Ba3SrCa2F6 (C2/m)

This crystal was modelled from BaCaF2 (R-3m) by replacing 33.3% of the Ca by Sr in an ordered pattern.

Method
Structure relaxed by r2SCAN in our DFT code. Relaxed separately: PBEsol (our DFT code) and the machine-learned potential SevenNet-l3i5.

Computing times, on virtual CPUs of a shared AMD EPYC server
Method | k-points | One run
r2SCAN (our DFT code) | 5×4×4 | 81 s on 1 CPU
PBEsol (our DFT code) | 5×4×4 | 44 s on 1 CPU
r2SCAN+SOC (our DFT code) | 5×4×4 | 3 min on 2 CPUs
HSE06 (VASP) | 3×2×2 | not given
SevenNet-l3i5 | n/a | under 1 s on 1 CPU
One run is the wall time to compute the 12-atom cell from scratch, at fixed geometry with those k-points, plus any analysis of its bands, orbitals and charges, which differs between methods. Semilocal runs correct the energies, forces and stresses of HSE06 (VASP) for a coarse k-mesh, and a single run's time leaves them out.

Structure
The crystal is monoclinic (C2/m). Its primitive cell in POSCAR format:
Ba3SrCa2F6
1.0
-2.1973 -1.2686 6.4009
6.6172 -3.8303 0.0038
6.6087 3.8155 0.0076
F Sr Ca Ba
6 1 2 3
Direct
0.8736 0.3333 0.9576
0.8538 0.6665 0.2851
0.8538 0.0002 0.6182
0.1264 0.3333 0.7091
0.1462 0.6665 0.0485
0.1462 0.0002 0.3816
0.5 0.3333 0.8333
0.5 0.6664 0.1668
0.5 0.0002 0.4999
0 0.9958 0.0021
0 0.3333 0.3333
0 0.6708 0.6646

Properties
Formation energy (eV/atom): r2SCAN gives −3.112, PBEsol gives −2.897, SevenNet-l3i5 gives −2.876
Volume per atom (Å³): r2SCAN gives 26.98, PBEsol gives 26.16, SevenNet-l3i5 gives 28.57
Bulk modulus (GPa): PBEsol gives 40, SevenNet-l3i5 gives 38
Shear modulus (GPa): PBEsol gives 17, SevenNet-l3i5 gives 10

It has no band gap in r2SCAN. It has none in HSE06 either. The hybrid r2SCAN0 in the program VASP has no result, as it ends with partly filled bands, in which exact exchange at long range can trap a run. The hybrid r2SCAN0+SOC in our DFT code has no result, as its electronic state failed the program's own checks.

Stability
At 0 K, r2SCAN finds no imaginary vibration at the zone centre.